Relaxed structures: BaSi2

In BaSi2, one Si atom in 32 was replaced by N, Pb or Bi. All runs used one cell of 48 atoms, in which the atoms and the lattice relaxed.

BaSi2 (P4332), relaxed in r2SCAN+rVV10 (our DFT code):
{"group": "P4_332", "cell": {"a": 6.712}, "sites": [["Ba", "4b", 0.125, 0.875, 0.375], ["Si", "8c", 0.0817, 0.4183, 0.5817]]}

N substituting for Si in BaSi2 (P4332), 1 in 32, relaxed in r2SCAN (our DFT code):
{"group": "R3", "cell": {"a": 18.917, "c": 11.654}, "sites": [["Ba", "3a", 0, 0, 0.8666], ["Ba", "9b", 0.0403, 0.7068, 0.7102], ["Ba", "9b", 0.0448, 0.2126, 0.7094], ["Ba", "9b", 0.127, 0.0014, 0.3715], ["Ba", "9b", 0.1683, 0.4598, 0.707], ["Ba", "9b", 0.1684, 0.3379, 0.21], ["N", "3a", 0, 0, 0.6074], ["Si", "3a", 0, 0, 0.1672], ["Si", "9b", 0.0276, 0.3053, 0.4719], ["Si", "9b", 0.0284, 0.8124, 0.4772], ["Si", "9b", 0.0298, 0.8888, 0.1385], ["Si", "9b", 0.0552, 0.8613, 0.9428], ["Si", "9b", 0.0567, 0.3618, 0.9442], ["Si", "9b", 0.1161, 0.0909, 0.6083], ["Si", "9b", 0.1372, 0.6913, 0.9463], ["Si", "9b", 0.1656, 0.8312, 0.9169], ["Si", "9b", 0.1676, 0.8321, 0.5], ["Si", "9b", 0.1887, 0.1351, 0.7988]]}

N substituting for Si in BaSi2 (P4332), 1 in 32, relaxed in PBEsol (our DFT code):
{"group": "R3", "cell": {"a": 18.691, "c": 11.516}, "sites": [["Ba", "3a", 0, 0, 0.8661], ["Ba", "9b", 0.0399, 0.7062, 0.7123], ["Ba", "9b", 0.0457, 0.2137, 0.7097], ["Ba", "9b", 0.1267, 0.0011, 0.3704], ["Ba", "9b", 0.1683, 0.3384, 0.2101], ["Ba", "9b", 0.1685, 0.4601, 0.7064], ["N", "3a", 0, 0, 0.6052], ["Si", "3a", 0, 0, 0.1674], ["Si", "9b", 0.0277, 0.8125, 0.4801], ["Si", "9b", 0.0278, 0.3044, 0.4724], ["Si", "9b", 0.0306, 0.889, 0.1388], ["Si", "9b", 0.0551, 0.8619, 0.9417], ["Si", "9b", 0.0571, 0.3629, 0.9435], ["Si", "9b", 0.1152, 0.0895, 0.6071], ["Si", "9b", 0.1362, 0.6903, 0.9475], ["Si", "9b", 0.1657, 0.831, 0.9159], ["Si", "9b", 0.167, 0.831, 0.5009], ["Si", "9b", 0.188, 0.1338, 0.7971]]}

N substituting for Si in BaSi2 (P4332), 1 in 32, relaxed in r2SCAN+rVV10 (our DFT code):
{"group": "R3", "cell": {"a": 18.843, "c": 11.609}, "sites": [["Ba", "3a", 0, 0, 0.8667], ["Ba", "9b", 0.0402, 0.7066, 0.7105], ["Ba", "9b", 0.0448, 0.2126, 0.7094], ["Ba", "9b", 0.1267, 0.0013, 0.3716], ["Ba", "9b", 0.1682, 0.4598, 0.707], ["Ba", "9b", 0.1684, 0.3381, 0.21], ["N", "3a", 0, 0, 0.6063], ["Si", "3a", 0, 0, 0.1671], ["Si", "9b", 0.0276, 0.3051, 0.472], ["Si", "9b", 0.0283, 0.8123, 0.4777], ["Si", "9b", 0.0299, 0.8889, 0.1385], ["Si", "9b", 0.0552, 0.8614, 0.9426], ["Si", "9b", 0.0567, 0.3619, 0.9441], ["Si", "9b", 0.1163, 0.091, 0.608], ["Si", "9b", 0.1371, 0.6912, 0.9465], ["Si", "9b", 0.1657, 0.8312, 0.9168], ["Si", "9b", 0.1675, 0.8319, 0.5002], ["Si", "9b", 0.1887, 0.135, 0.7984]]}

N substituting for Si in BaSi2 (P4332), 1 in 32, relaxed in HSE06 (our DFT code):
{"group": "R3", "cell": {"a": 18.845, "c": 11.618}, "sites": [["Ba", "3a", 0, 0, 0.8675], ["Ba", "9b", 0.0401, 0.7066, 0.7106], ["Ba", "9b", 0.045, 0.2129, 0.7095], ["Ba", "9b", 0.1274, 0.0014, 0.3705], ["Ba", "9b", 0.1683, 0.3382, 0.2102], ["Ba", "9b", 0.1684, 0.4599, 0.7068], ["N", "3a", 0, 0, 0.6081], ["Si", "3a", 0, 0, 0.1678], ["Si", "9b", 0.0275, 0.3048, 0.472], ["Si", "9b", 0.0281, 0.8124, 0.4782], ["Si", "9b", 0.0304, 0.889, 0.1386], ["Si", "9b", 0.0555, 0.8618, 0.9423], ["Si", "9b", 0.0568, 0.3622, 0.9436], ["Si", "9b", 0.1151, 0.0893, 0.6078], ["Si", "9b", 0.1366, 0.6907, 0.9464], ["Si", "9b", 0.1656, 0.831, 0.9161], ["Si", "9b", 0.1676, 0.8319, 0.5008], ["Si", "9b", 0.1881, 0.1343, 0.7988]]}

Pb substituting for Si in BaSi2 (P4332), 1 in 32, relaxed in r2SCAN (our DFT code):
{"group": "R3", "cell": {"a": 19.192, "c": 11.695}, "sites": [["Ba", "3a", 0, 0, 0.8811], ["Ba", "9b", 0.0002, 0.6246, 0.3741], ["Ba", "9b", 0.0034, 0.5012, 0.8734], ["Ba", "9b", 0.0409, 0.2063, 0.7071], ["Ba", "9b", 0.1295, 0.002, 0.3708], ["Ba", "9b", 0.1659, 0.4571, 0.7075], ["Pb", "3a", 0, 0, 0.5741], ["Si", "3a", 0, 0, 0.17], ["Si", "9b", 0.0005, 0.5, 0.5815], ["Si", "9b", 0.0013, 0.5006, 0.1693], ["Si", "9b", 0.0276, 0.8026, 0.4714], ["Si", "9b", 0.0278, 0.3052, 0.4723], ["Si", "9b", 0.0278, 0.8897, 0.1405], ["Si", "9b", 0.0551, 0.3609, 0.9432], ["Si", "9b", 0.0563, 0.8623, 0.9454], ["Si", "9b", 0.1376, 0.6947, 0.9438], ["Si", "9b", 0.1534, 0.1207, 0.6144], ["Si", "9b", 0.1934, 0.7234, 0.4769]]}

Pb substituting for Si in BaSi2 (P4332), 1 in 32, relaxed in PBEsol (our DFT code):
{"group": "R3", "cell": {"a": 18.97, "c": 11.563}, "sites": [["Ba", "3a", 0, 0, 0.8832], ["Ba", "9b", 0.0005, 0.6247, 0.3736], ["Ba", "9b", 0.0037, 0.5013, 0.8728], ["Ba", "9b", 0.041, 0.206, 0.707], ["Ba", "9b", 0.13, 0.0028, 0.3707], ["Ba", "9b", 0.1656, 0.4569, 0.7074], ["Pb", "3a", 0, 0, 0.5743], ["Si", "3a", 0, 0, 0.1724], ["Si", "9b", 0.0005, 0.4998, 0.5798], ["Si", "9b", 0.0013, 0.5005, 0.1707], ["Si", "9b", 0.0271, 0.8018, 0.4713], ["Si", "9b", 0.0274, 0.3044, 0.4725], ["Si", "9b", 0.0286, 0.8902, 0.1412], ["Si", "9b", 0.0554, 0.3618, 0.9426], ["Si", "9b", 0.0571, 0.8634, 0.9453], ["Si", "9b", 0.1365, 0.6943, 0.9428], ["Si", "9b", 0.1543, 0.1202, 0.614], ["Si", "9b", 0.1945, 0.7237, 0.4783]]}

Pb substituting for Si in BaSi2 (P4332), 1 in 32, relaxed in r2SCAN+rVV10 (our DFT code):
{"group": "R3", "cell": {"a": 19.12, "c": 11.647}, "sites": [["Ba", "3a", 0, 0, 0.8811], ["Ba", "9b", 0.0002, 0.6245, 0.3741], ["Ba", "9b", 0.0034, 0.5012, 0.8733], ["Ba", "9b", 0.0409, 0.2062, 0.7071], ["Ba", "9b", 0.1295, 0.0019, 0.371], ["Ba", "9b", 0.1658, 0.4572, 0.7076], ["Pb", "3a", 0, 0, 0.5741], ["Si", "3a", 0, 0, 0.1705], ["Si", "9b", 0.0006, 0.4999, 0.5812], ["Si", "9b", 0.0013, 0.5006, 0.1695], ["Si", "9b", 0.0276, 0.8025, 0.4713], ["Si", "9b", 0.0277, 0.3051, 0.4724], ["Si", "9b", 0.0278, 0.8897, 0.1406], ["Si", "9b", 0.0551, 0.3611, 0.9432], ["Si", "9b", 0.0564, 0.8625, 0.9453], ["Si", "9b", 0.1374, 0.6947, 0.9436], ["Si", "9b", 0.1534, 0.1206, 0.6142], ["Si", "9b", 0.1936, 0.7234, 0.4771]]}

Pb substituting for Si in BaSi2 (P4332), 1 in 32, relaxed in HSE06 (our DFT code):
{"group": "R3", "cell": {"a": 19.125, "c": 11.656}, "sites": [["Ba", "3a", 0, 0, 0.882], ["Ba", "9b", 0.0003, 0.6247, 0.3739], ["Ba", "9b", 0.0034, 0.5012, 0.8733], ["Ba", "9b", 0.0409, 0.2061, 0.707], ["Ba", "9b", 0.1296, 0.0023, 0.3707], ["Ba", "9b", 0.1658, 0.457, 0.7073], ["Pb", "3a", 0, 0, 0.5742], ["Si", "3a", 0, 0, 0.1713], ["Si", "9b", 0.0005, 0.4999, 0.5805], ["Si", "9b", 0.0014, 0.5007, 0.1702], ["Si", "9b", 0.0273, 0.8021, 0.4716], ["Si", "9b", 0.0275, 0.3046, 0.4726], ["Si", "9b", 0.0284, 0.8899, 0.1409], ["Si", "9b", 0.0553, 0.3616, 0.9429], ["Si", "9b", 0.0566, 0.8629, 0.9452], ["Si", "9b", 0.1369, 0.6944, 0.9434], ["Si", "9b", 0.1535, 0.1201, 0.6141], ["Si", "9b", 0.194, 0.7237, 0.4774]]}

Bi substituting for Si in BaSi2 (P4332), 1 in 32, spin-polarized, relaxed in r2SCAN (our DFT code):
{"group": "R3", "cell": {"a": 19.235, "c": 11.691}, "sites": [["Ba", "3a", 0, 0, 0.8922], ["Ba", "9b", 0.0056, 0.5016, 0.8722], ["Ba", "9b", 0.0398, 0.2053, 0.7072], ["Ba", "9b", 0.0435, 0.7093, 0.7043], ["Ba", "9b", 0.1289, 0.0031, 0.3751], ["Ba", "9b", 0.1654, 0.4565, 0.7076], ["Bi", "3a", 0, 0, 0.5965], ["Si", "3a", 0, 0, 0.1746], ["Si", "9b", 0.0004, 0.4997, 0.1683], ["Si", "9b", 0.001, 0.5003, 0.5808], ["Si", "9b", 0.027, 0.8894, 0.141], ["Si", "9b", 0.0276, 0.3055, 0.4726], ["Si", "9b", 0.0287, 0.8009, 0.4671], ["Si", "9b", 0.0557, 0.3609, 0.9442], ["Si", "9b", 0.0566, 0.8628, 0.9449], ["Si", "9b", 0.1368, 0.695, 0.9419], ["Si", "9b", 0.1585, 0.1266, 0.6101], ["Si", "9b", 0.1928, 0.7224, 0.475]]}

Bi substituting for Si in BaSi2 (P4332), 1 in 32, spin-polarized, relaxed in PBEsol (our DFT code):
{"group": "R3", "cell": {"a": 19.004, "c": 11.562}, "sites": [["Ba", "3a", 0, 0, 0.8946], ["Ba", "9b", 0.006, 0.5016, 0.8711], ["Ba", "9b", 0.0397, 0.205, 0.7073], ["Ba", "9b", 0.0434, 0.7095, 0.7034], ["Ba", "9b", 0.1294, 0.004, 0.3751], ["Ba", "9b", 0.1653, 0.4563, 0.7076], ["Bi", "3a", 0, 0, 0.5968], ["Si", "3a", 0, 0, 0.177], ["Si", "9b", 0.0002, 0.4994, 0.1695], ["Si", "9b", 0.0011, 0.5003, 0.579], ["Si", "9b", 0.0272, 0.3048, 0.473], ["Si", "9b", 0.028, 0.8902, 0.1417], ["Si", "9b", 0.0283, 0.8003, 0.4667], ["Si", "9b", 0.0563, 0.3618, 0.9439], ["Si", "9b", 0.0574, 0.864, 0.9451], ["Si", "9b", 0.1357, 0.6946, 0.9405], ["Si", "9b", 0.1592, 0.126, 0.61], ["Si", "9b", 0.1939, 0.7225, 0.4766]]}

Bi substituting for Si in BaSi2 (P4332), 1 in 32, spin-polarized, relaxed in r2SCAN+rVV10 (our DFT code):
{"group": "R3", "cell": {"a": 19.161, "c": 11.644}, "sites": [["Ba", "3a", 0, 0, 0.8924], ["Ba", "9b", 0.0056, 0.5016, 0.872], ["Ba", "9b", 0.0397, 0.2052, 0.7072], ["Ba", "9b", 0.0434, 0.7093, 0.7042], ["Ba", "9b", 0.1289, 0.0032, 0.3753], ["Ba", "9b", 0.1655, 0.4566, 0.7077], ["Bi", "3a", 0, 0, 0.5964], ["Si", "3a", 0, 0, 0.1752], ["Si", "9b", 0.0004, 0.4996, 0.1685], ["Si", "9b", 0.0011, 0.5003, 0.5804], ["Si", "9b", 0.0272, 0.8895, 0.1411], ["Si", "9b", 0.0275, 0.3053, 0.4726], ["Si", "9b", 0.0287, 0.8009, 0.467], ["Si", "9b", 0.0558, 0.361, 0.9441], ["Si", "9b", 0.0568, 0.863, 0.9449], ["Si", "9b", 0.1367, 0.695, 0.9416], ["Si", "9b", 0.1585, 0.1264, 0.6101], ["Si", "9b", 0.193, 0.7225, 0.4753]]}

Bi substituting for Si in BaSi2 (P4332), 1 in 32, spin-polarized, relaxed in SOGGA11-X (VASP):
{"group": "R3", "cell": {"a": 19.151, "c": 11.64}, "sites": [["Ba", "3a", 0, 0, 0.8932], ["Ba", "9b", 0.0053, 0.5016, 0.8721], ["Ba", "9b", 0.0394, 0.2054, 0.7072], ["Ba", "9b", 0.0434, 0.7094, 0.704], ["Ba", "9b", 0.1289, 0.0031, 0.3751], ["Ba", "9b", 0.1655, 0.4566, 0.7074], ["Bi", "3a", 0, 0, 0.5968], ["Si", "3a", 0, 0, 0.1757], ["Si", "9b", 0.0004, 0.4997, 0.1687], ["Si", "9b", 0.001, 0.5002, 0.58], ["Si", "9b", 0.0272, 0.3049, 0.4729], ["Si", "9b", 0.0275, 0.8895, 0.1413], ["Si", "9b", 0.0285, 0.8007, 0.4671], ["Si", "9b", 0.0559, 0.3614, 0.9441], ["Si", "9b", 0.0568, 0.8632, 0.9447], ["Si", "9b", 0.1364, 0.6949, 0.9416], ["Si", "9b", 0.1581, 0.1263, 0.61], ["Si", "9b", 0.1931, 0.7225, 0.4752]]}

Bi substituting for Si in BaSi2 (P4332), 1 in 32, spin-polarized, relaxed in HSE06 (our DFT code):
{"group": "R3", "cell": {"a": 19.168, "c": 11.651}, "sites": [["Ba", "3a", 0, 0, 0.8931], ["Ba", "9b", 0.0056, 0.5017, 0.8719], ["Ba", "9b", 0.0396, 0.2052, 0.7072], ["Ba", "9b", 0.0434, 0.7095, 0.704], ["Ba", "9b", 0.129, 0.0034, 0.3752], ["Ba", "9b", 0.1653, 0.4564, 0.7074], ["Bi", "3a", 0, 0, 0.5969], ["Si", "3a", 0, 0, 0.1758], ["Si", "9b", 0.0004, 0.4996, 0.1691], ["Si", "9b", 0.001, 0.5002, 0.5797], ["Si", "9b", 0.0273, 0.3048, 0.4729], ["Si", "9b", 0.0277, 0.8897, 0.1414], ["Si", "9b", 0.0284, 0.8003, 0.4672], ["Si", "9b", 0.056, 0.3616, 0.9439], ["Si", "9b", 0.057, 0.8634, 0.9448], ["Si", "9b", 0.1362, 0.6948, 0.9414], ["Si", "9b", 0.1584, 0.1261, 0.6099], ["Si", "9b", 0.1934, 0.7226, 0.4755]]}
